Relaxed structures: SnS2

Biaxial strain was applied to a sheet of SnS2 in its plane. Positive strain is tensile. Only the atoms relaxed in the strained cells.

A sheet of SnS2, relaxed in LDA (GPAW):
3
Lattice="3.6102 0 0 -1.8051 3.1265 0 0 0 15.9582" pbc="T T F"
S 1.805 1.042 6.512
Sn 0 0 7.979
S 0 2.084 9.446

A sheet of SnS2, +0.75% biaxial strain in its plane, relaxed in LDA (GPAW):
3
Lattice="3.6373 0 0 -1.8187 3.15 0 0 0 15.9582" pbc="T T F"
S 1.819 1.05 6.522
Sn 0 0 7.979
S 0 2.1 9.436

A sheet of SnS2, +1.5% biaxial strain in its plane, relaxed in LDA (GPAW):
3
Lattice="3.6644 0 0 -1.8322 3.1735 0 0 0 15.9582" pbc="T T F"
S 1.832 1.058 6.532
Sn 0 0 7.979
S 0 2.116 9.426

A sheet of SnS2, +3% biaxial strain in its plane, relaxed in LDA (GPAW):
3
Lattice="3.7186 0 0 -1.8593 3.2204 0 0 0 15.9582" pbc="T T F"
S 1.859 1.073 6.552
Sn 0 0 7.979
S 0 2.147 9.406
